Relaxed structures from a DFT study of As on Sb's site in AlSb (F-43m)

They can include metastable forms and reference structures, such as a clean host or a free molecule. Learned potentials proposed many of the starting structures, and made any amorphous part.

A periodic cell (Al27AsSb26), relaxed in r2SCAN+rVV10:
54
Lattice="9.2372 0 -9.2372 0 9.2372 -9.2372 9.2372 9.2372 0" pbc="T T T"
Al 9.324 9.318 -18.391
Al 12.236 12.235 -18.395
As 10.777 10.783 -16.934
Sb 13.837 13.839 -16.944
Sb 16.958 16.959 -16.938
Al 12.236 9.319 -15.479
Al 9.316 12.237 -15.476
Al 9.236 6.161 -15.392
Al 6.162 9.238 -15.394
Al 15.392 12.319 -15.394
Al 12.321 15.392 -15.395
Sb 10.78 7.723 -13.878
Sb 7.718 10.785 -13.877
Sb 13.837 10.773 -13.877
Sb 10.772 13.839 -13.877
Sb 16.935 13.858 -13.856
Sb 13.858 16.938 -13.856
Al 9.237 3.082 -12.313
Al 6.16 6.16 -12.318
Al 12.319 6.164 -12.316
Al 3.082 9.235 -12.313
Al 9.236 9.239 -12.319
Al 12.32 12.32 -12.321
Sb 10.786 4.602 -10.758
Sb 7.697 7.702 -10.778
Sb 13.857 7.705 -10.775
Sb 4.598 10.784 -10.757
Sb 10.779 10.781 -10.78
Sb 16.958 10.774 -10.756
Sb 7.702 13.859 -10.775
Sb 13.859 13.859 -10.779
Sb 10.775 16.957 -10.755
Al 6.165 3.083 -9.24
Al 3.084 6.159 -9.239
Al 9.238 6.157 -9.242
Al 6.156 9.238 -9.24
Al 12.316 9.242 -9.235
Al 9.24 12.315 -9.235
Sb 7.719 4.603 -7.694
Sb 4.599 7.722 -7.696
Sb 10.779 7.697 -7.699
Sb 7.696 10.78 -7.697
Sb 13.86 10.783 -7.699
Sb 10.777 13.862 -7.698
Al 3.078 3.079 -6.159
Al 6.16 6.16 -6.159
Al 9.242 9.239 -6.162
Sb 4.618 4.623 -4.62
Sb 7.702 7.702 -4.622
Sb 10.778 10.78 -4.616
Al 6.159 3.082 -3.078
Al 9.24 6.159 -3.08
Al 6.162 9.238 -3.08
Al 6.16 6.161 0

A periodic cell (Al27AsSb26, charge -1, net moment 1 μB), relaxed in r2SCAN+rVV10:
54
Lattice="9.2372 0 -9.2372 0 9.2372 -9.2372 9.2372 9.2372 0" pbc="T T T"
Al 9.327 9.315 -18.386
Al 12.239 12.209 -18.399
As 10.778 10.788 -16.935
Sb 13.831 13.84 -16.949
Sb 16.959 16.964 -16.939
Al 12.23 9.316 -15.485
Al 9.314 12.209 -15.475
Al 6.169 9.233 -15.387
Al 15.389 12.319 -15.398
Al 12.321 15.385 -15.393
Sb 10.78 7.727 -13.881
Sb 7.716 10.799 -13.874
Sb 13.834 10.777 -13.88
Sb 10.765 13.841 -13.884
Sb 16.936 13.861 -13.857
Sb 13.857 16.941 -13.856
Al 9.241 3.083 -12.309
Al 6.16 6.157 -12.318
Al 12.315 6.16 -12.315
Al 3.09 9.233 -12.306
Al 9.23 9.235 -12.326
Al 6.16 12.303 -12.317
Al 12.317 12.321 -12.325
Al 9.242 15.392 -12.319
Sb 10.791 4.605 -10.752
Sb 7.698 7.704 -10.778
Sb 13.856 7.709 -10.773
Sb 4.603 10.799 -10.76
Sb 10.777 10.784 -10.784
Sb 16.961 10.777 -10.753
Sb 7.696 13.865 -10.78
Sb 13.858 13.862 -10.778
Sb 10.774 16.963 -10.754
Al 6.168 3.084 -9.236
Al 3.081 6.158 -9.239
Al 9.237 6.152 -9.24
Al 6.151 9.235 -9.246
Al 12.316 9.243 -9.233
Al 9.237 12.314 -9.24
Al 6.158 15.392 -9.234
Sb 7.725 4.605 -7.686
Sb 4.596 7.727 -7.697
Sb 10.779 7.701 -7.697
Sb 7.693 10.783 -7.7
Sb 13.865 10.785 -7.695
Sb 10.778 13.861 -7.699
Al 3.084 3.079 -6.155
Al 0 6.158 -6.158
Al 6.162 6.16 -6.161
Al 9.244 9.242 -6.161
Sb 4.623 4.631 -4.615
Sb 7.703 7.709 -4.62
Sb 10.782 10.784 -4.612
Al 6.16 9.24 -3.079

A periodic cell (Al64AsSb63), relaxed in r2SCAN+rVV10:
128
Lattice="-12.3163 0 12.3163 0 12.3163 12.3163 -12.3163 12.3163 0" pbc="T T T"
Al -6.158 6.152 0.005
Al -6.155 3.081 3.08
Al -9.241 6.16 3.08
Al -12.319 9.241 3.084
Al -15.391 12.312 3.085
Sb -4.614 4.622 4.617
Sb -7.7 7.703 4.615
Sb -10.774 10.806 4.591
Sb -13.83 13.862 4.591
Al -3.067 3.081 6.146
Al -9.239 9.253 6.144
Al -6.16 0 6.161
Al -9.236 3.079 6.162
Al -12.315 6.155 6.16
Al -6.157 6.164 6.158
Al -12.322 12.315 6.153
Sb -7.698 4.622 7.702
Sb -10.775 7.7 7.696
Sb -4.62 7.709 7.694
Sb -13.863 10.78 7.696
Sb -7.701 10.783 7.694
Sb -16.936 13.859 7.697
Sb -10.781 13.858 7.693
Sb -13.856 16.939 7.693
Al -12.313 3.077 9.245
Al -6.17 3.081 9.248
Al -9.241 6.149 9.248
Al -3.081 6.167 9.235
Al -12.317 9.241 9.233
Al -6.158 9.244 9.238
Al -21.548 12.31 9.243
Al -15.402 12.318 9.24
Al -9.24 12.321 9.235
Al -12.318 15.398 9.235
Al -6.158 15.388 9.241
Al -9.241 18.469 9.238
Sb -10.771 4.592 10.804
Sb -13.858 7.698 10.771
Sb -7.698 7.695 10.776
Sb -16.942 10.77 10.774
Sb -10.775 10.777 10.774
Sb -4.613 10.783 10.78
Sb -20.04 13.862 10.802
Sb -13.859 13.858 10.775
Sb -7.7 13.853 10.781
Sb -16.939 16.94 10.776
Sb -10.781 16.934 10.781
Sb -13.853 20.02 10.78
Al -15.386 3.078 12.319
Al -6.17 6.149 12.318
Al -12.32 6.156 12.31
Al -21.551 9.239 12.316
Al -15.398 9.236 12.315
Al -9.237 9.237 12.316
Al -3.064 9.254 12.319
Al -18.482 12.312 12.312
Al -12.32 12.314 12.314
Al -6.154 12.32 12.32
Al -15.4 15.397 12.315
Al -9.241 15.393 12.32
Al -12.318 18.477 12.32
Al -24.541 12.404 12.408
Al -21.642 15.307 12.402
Sb -20.042 16.906 13.848
Sb -13.827 4.593 13.86
Sb -16.936 7.698 13.858
Sb -10.777 7.692 13.852
Sb -20.043 10.805 13.861
Sb -13.858 10.773 13.855
Sb -7.697 10.777 13.854
Sb -10.78 13.848 13.857
As -23.093 13.86 13.856
Sb -16.942 13.855 13.851
Sb -4.612 13.856 13.861
Sb -13.859 16.934 13.856
Sb -7.701 16.933 13.861
Sb -16.933 20.016 13.852
Sb -10.778 20.018 13.858
Sb -13.826 23.122 13.854
Al -21.645 12.404 15.305
Al -24.546 15.308 15.307
Al -15.382 6.148 15.392
Al -12.313 9.236 15.392
Al -6.16 9.235 15.394
Al -18.487 9.251 15.393
Al -15.396 12.319 15.39
Al -9.235 12.315 15.398
Al -18.482 15.394 15.394
Al -12.317 15.393 15.394
Al -21.554 18.467 15.393
Al -15.399 18.473 15.396
Sb -13.853 7.696 16.931
Sb -16.938 10.782 16.93
Sb -10.777 10.774 16.936
Sb -20.046 13.849 16.904
Sb -13.853 13.85 16.935
Sb -7.696 13.859 16.937
Sb -23.098 16.907 16.906
Sb -16.936 16.926 16.933
Sb -10.776 16.931 16.936
Sb -20.014 20.005 16.933
Sb -13.857 20.011 16.937
Sb -16.938 23.09 16.937
Al -12.314 6.148 18.461
Al -15.392 9.243 18.472
Al -18.488 12.32 18.46
Al -12.31 12.317 18.478
Al -21.554 15.395 18.468
Al -15.393 15.388 18.474
Al -18.477 18.464 18.474
Al -21.554 21.548 18.473
Al -15.399 21.549 18.477
Sb -13.851 10.781 20.019
Sb -16.935 13.85 20.015
Sb -10.77 13.854 20.021
Sb -20.016 16.926 20.017
Sb -13.852 16.927 20.016
Sb -23.096 20.014 20.016
Sb -16.936 20.002 20.013
Sb -20.014 23.086 20.015
Al -15.379 12.321 21.568
Al -15.395 18.466 21.553
Al -18.477 21.542 21.552
Al -24.629 21.568 21.568
Sb -13.823 13.849 23.126
Sb -16.932 16.927 23.098
Sb -20.016 20.006 23.096
Sb -23.096 23.12 23.124

A periodic cell (Al27AsSb26), relaxed in HSE06:
54
Lattice="9.2372 0 -9.2372 0 9.2372 -9.2372 9.2372 9.2372 0" pbc="T T T"
Al 9.324 9.318 -18.391
Al 12.236 12.235 -18.395
As 10.777 10.783 -16.934
Sb 13.837 13.839 -16.944
Sb 16.958 16.959 -16.938
Al 12.236 9.319 -15.479
Al 9.316 12.237 -15.476
Al 9.236 6.161 -15.392
Al 6.162 9.238 -15.394
Al 15.392 12.319 -15.394
Al 12.321 15.392 -15.395
Sb 10.78 7.723 -13.878
Sb 7.718 10.785 -13.877
Sb 13.837 10.773 -13.877
Sb 10.772 13.839 -13.877
Sb 16.935 13.858 -13.856
Sb 13.858 16.938 -13.856
Al 9.237 3.082 -12.313
Al 6.16 6.16 -12.318
Al 12.319 6.164 -12.316
Al 3.082 9.235 -12.313
Al 9.236 9.239 -12.319
Al 12.32 12.32 -12.321
Sb 10.786 4.602 -10.758
Sb 7.697 7.702 -10.778
Sb 13.857 7.705 -10.775
Sb 4.598 10.784 -10.757
Sb 10.779 10.781 -10.78
Sb 16.958 10.774 -10.756
Sb 7.702 13.859 -10.775
Sb 13.859 13.859 -10.779
Sb 10.775 16.957 -10.755
Al 6.165 3.083 -9.24
Al 3.084 6.159 -9.239
Al 9.238 6.157 -9.242
Al 6.156 9.238 -9.24
Al 12.316 9.242 -9.235
Al 9.24 12.315 -9.235
Sb 7.719 4.603 -7.694
Sb 4.599 7.722 -7.696
Sb 10.779 7.697 -7.699
Sb 7.696 10.78 -7.697
Sb 13.86 10.783 -7.699
Sb 10.777 13.862 -7.698
Al 3.078 3.079 -6.159
Al 6.16 6.16 -6.159
Al 9.242 9.239 -6.162
Sb 4.618 4.623 -4.62
Sb 7.702 7.702 -4.622
Sb 10.778 10.78 -4.616
Al 6.159 3.082 -3.078
Al 9.24 6.159 -3.08
Al 6.162 9.238 -3.08
Al 6.16 6.161 0

A periodic cell (Al27AsSb26, charge -1, net moment 1 μB), relaxed in HSE06:
54
Lattice="9.2372 0 -9.2372 0 9.2372 -9.2372 9.2372 9.2372 0" pbc="T T T"
Al 9.327 9.315 -18.386
Al 12.239 12.209 -18.399
As 10.778 10.788 -16.935
Sb 13.831 13.84 -16.949
Sb 16.959 16.964 -16.939
Al 12.23 9.316 -15.485
Al 9.314 12.209 -15.475
Al 6.169 9.233 -15.387
Al 15.389 12.319 -15.398
Al 12.321 15.385 -15.393
Sb 10.78 7.727 -13.881
Sb 7.716 10.799 -13.874
Sb 13.834 10.777 -13.88
Sb 10.765 13.841 -13.884
Sb 16.936 13.861 -13.857
Sb 13.857 16.941 -13.856
Al 9.241 3.083 -12.309
Al 6.16 6.157 -12.318
Al 12.315 6.16 -12.315
Al 3.09 9.233 -12.306
Al 9.23 9.235 -12.326
Al 6.16 12.303 -12.317
Al 12.317 12.321 -12.325
Al 9.242 15.392 -12.319
Sb 10.791 4.605 -10.752
Sb 7.698 7.704 -10.778
Sb 13.856 7.709 -10.773
Sb 4.603 10.799 -10.76
Sb 10.777 10.784 -10.784
Sb 16.961 10.777 -10.753
Sb 7.696 13.865 -10.78
Sb 13.858 13.862 -10.778
Sb 10.774 16.963 -10.754
Al 6.168 3.084 -9.236
Al 3.081 6.158 -9.239
Al 9.237 6.152 -9.24
Al 6.151 9.235 -9.246
Al 12.316 9.243 -9.233
Al 9.237 12.314 -9.24
Al 6.158 15.392 -9.234
Sb 7.725 4.605 -7.686
Sb 4.596 7.727 -7.697
Sb 10.779 7.701 -7.697
Sb 7.693 10.783 -7.7
Sb 13.865 10.785 -7.695
Sb 10.778 13.861 -7.699
Al 3.084 3.079 -6.155
Al 0 6.158 -6.158
Al 6.162 6.16 -6.161
Al 9.244 9.242 -6.161
Sb 4.623 4.631 -4.615
Sb 7.703 7.709 -4.62
Sb 10.782 10.784 -4.612
Al 6.16 9.24 -3.079

A periodic cell (Al27AsSb26), relaxed in DD-RSH-CAM:
54
Lattice="9.2372 0 -9.2372 0 9.2372 -9.2372 9.2372 9.2372 0" pbc="T T T"
Al 9.324 9.318 -18.391
Al 12.236 12.235 -18.395
As 10.777 10.783 -16.934
Sb 13.837 13.839 -16.944
Sb 16.958 16.959 -16.938
Al 12.236 9.319 -15.479
Al 9.316 12.237 -15.476
Al 9.236 6.161 -15.392
Al 6.162 9.238 -15.394
Al 15.392 12.319 -15.394
Al 12.321 15.392 -15.395
Sb 10.78 7.723 -13.878
Sb 7.718 10.785 -13.877
Sb 13.837 10.773 -13.877
Sb 10.772 13.839 -13.877
Sb 16.935 13.858 -13.856
Sb 13.858 16.938 -13.856
Al 9.237 3.082 -12.313
Al 6.16 6.16 -12.318
Al 12.319 6.164 -12.316
Al 3.082 9.235 -12.313
Al 9.236 9.239 -12.319
Al 12.32 12.32 -12.321
Sb 10.786 4.602 -10.758
Sb 7.697 7.702 -10.778
Sb 13.857 7.705 -10.775
Sb 4.598 10.784 -10.757
Sb 10.779 10.781 -10.78
Sb 16.958 10.774 -10.756
Sb 7.702 13.859 -10.775
Sb 13.859 13.859 -10.779
Sb 10.775 16.957 -10.755
Al 6.165 3.083 -9.24
Al 3.084 6.159 -9.239
Al 9.238 6.157 -9.242
Al 6.156 9.238 -9.24
Al 12.316 9.242 -9.235
Al 9.24 12.315 -9.235
Sb 7.719 4.603 -7.694
Sb 4.599 7.722 -7.696
Sb 10.779 7.697 -7.699
Sb 7.696 10.78 -7.697
Sb 13.86 10.783 -7.699
Sb 10.777 13.862 -7.698
Al 3.078 3.079 -6.159
Al 6.16 6.16 -6.159
Al 9.242 9.239 -6.162
Sb 4.618 4.623 -4.62
Sb 7.702 7.702 -4.622
Sb 10.778 10.78 -4.616
Al 6.159 3.082 -3.078
Al 9.24 6.159 -3.08
Al 6.162 9.238 -3.08
Al 6.16 6.161 0

A periodic cell (Al27AsSb26, charge -1, net moment 1 μB), relaxed in DD-RSH-CAM:
54
Lattice="9.2372 0 -9.2372 0 9.2372 -9.2372 9.2372 9.2372 0" pbc="T T T"
Al 9.327 9.315 -18.386
Al 12.239 12.209 -18.399
As 10.778 10.788 -16.935
Sb 13.831 13.84 -16.949
Sb 16.959 16.964 -16.939
Al 12.23 9.316 -15.485
Al 9.314 12.209 -15.475
Al 6.169 9.233 -15.387
Al 15.389 12.319 -15.398
Al 12.321 15.385 -15.393
Sb 10.78 7.727 -13.881
Sb 7.716 10.799 -13.874
Sb 13.834 10.777 -13.88
Sb 10.765 13.841 -13.884
Sb 16.936 13.861 -13.857
Sb 13.857 16.941 -13.856
Al 9.241 3.083 -12.309
Al 6.16 6.157 -12.318
Al 12.315 6.16 -12.315
Al 3.09 9.233 -12.306
Al 9.23 9.235 -12.326
Al 6.16 12.303 -12.317
Al 12.317 12.321 -12.325
Al 9.242 15.392 -12.319
Sb 10.791 4.605 -10.752
Sb 7.698 7.704 -10.778
Sb 13.856 7.709 -10.773
Sb 4.603 10.799 -10.76
Sb 10.777 10.784 -10.784
Sb 16.961 10.777 -10.753
Sb 7.696 13.865 -10.78
Sb 13.858 13.862 -10.778
Sb 10.774 16.963 -10.754
Al 6.168 3.084 -9.236
Al 3.081 6.158 -9.239
Al 9.237 6.152 -9.24
Al 6.151 9.235 -9.246
Al 12.316 9.243 -9.233
Al 9.237 12.314 -9.24
Al 6.158 15.392 -9.234
Sb 7.725 4.605 -7.686
Sb 4.596 7.727 -7.697
Sb 10.779 7.701 -7.697
Sb 7.693 10.783 -7.7
Sb 13.865 10.785 -7.695
Sb 10.778 13.861 -7.699
Al 3.084 3.079 -6.155
Al 0 6.158 -6.158
Al 6.162 6.16 -6.161
Al 9.244 9.242 -6.161
Sb 4.623 4.631 -4.615
Sb 7.703 7.709 -4.62
Sb 10.782 10.784 -4.612
Al 6.16 9.24 -3.079
